Relaxed structures: WO3

Biaxial strain was applied to WO3 in the (110) plane. Positive strain is tensile. The atoms and the rest of the lattice relaxed, so that the only stress is the imposed one.

WO3 (Pm-3m), -1% biaxial strain in the (110) plane, relaxed in PBEsol (VASP):
{"group": "Cmmm", "cell": {"a": 5.332, "b": 5.428, "c": 3.77}, "sites": [["O", "2d", 0, 0, 0.5], ["O", "4e", 0.25, 0.25, 0], ["W", "2a", 0, 0, 0]]}

WO3 (Pm-3m), +1% biaxial strain in the (110) plane, relaxed in PBEsol (VASP):
{"group": "Cmmm", "cell": {"a": 5.344, "b": 5.439, "c": 3.846}, "sites": [["O", "2d", 0, 0, 0.5], ["O", "4e", 0.25, 0.25, 0], ["W", "2a", 0, 0, 0]]}

WO3 (Pm-3m), +2% biaxial strain in the (110) plane, relaxed in PBEsol (VASP):
{"group": "Cmmm", "cell": {"a": 5.303, "b": 5.493, "c": 3.884}, "sites": [["O", "2d", 0, 0, 0.5], ["O", "4e", 0.25, 0.25, 0], ["W", "2a", 0, 0, 0]]}

WO3 (Pm-3m), +2% biaxial strain in the (110) plane, other dimensions held, relaxed in PBEsol (VASP):
{"group": "Cmmm", "cell": {"a": 5.386, "b": 5.493, "c": 3.884}, "sites": [["O", "2d", 0, 0, 0.5], ["O", "4e", 0.25, 0.25, 0], ["W", "2a", 0, 0, 0]]}
